Relaxed structures: HfNbCN

Superlattices of HfNbCN and HfTaCN were built with (0001) interfaces. Each has n planes of Nb and then n of Ta, and n was varied. Each stands free: its atoms and lattice relaxed, so the two kinds of layer share one in-plane lattice. The two pure crystals are given unstrained, in the same structure.

Hf2TaNbC2N2 (R3m), 2 + 2 superlattice, relaxed in PBE (VASP):
{"group": "R3m", "cell": {"a": 3.189, "c": 62.928}, "sites": [["C", "3a", 0, 0, 0.1877], ["C", "3a", 0, 0, 0.438], ["C", "3a", 0, 0, 0.6881], ["C", "3a", 0, 0, 0.9378], ["Hf", "3a", 0, 0, 0.0005], ["Hf", "3a", 0, 0, 0.2505], ["Hf", "3a", 0, 0, 0.5007], ["Hf", "3a", 0, 0, 0.7506], ["N", "3a", 0, 0, 0.0621], ["N", "3a", 0, 0, 0.3126], ["N", "3a", 0, 0, 0.5625], ["N", "3a", 0, 0, 0.812], ["Nb", "3a", 0, 0, 0.6243], ["Nb", "3a", 0, 0, 0.8742], ["Ta", "3a", 0, 0, 0.1241], ["Ta", "3a", 0, 0, 0.3742]]}

HfTaCN (R3m), relaxed in PBE (VASP):
{"group": "R3m", "cell": {"a": 3.19, "c": 15.708}, "sites": [["C", "3a", 0, 0, 0.2477], ["Hf", "3a", 0, 0, 0.9973], ["N", "3a", 0, 0, 0.7515], ["Ta", "3a", 0, 0, 0.5035]]}
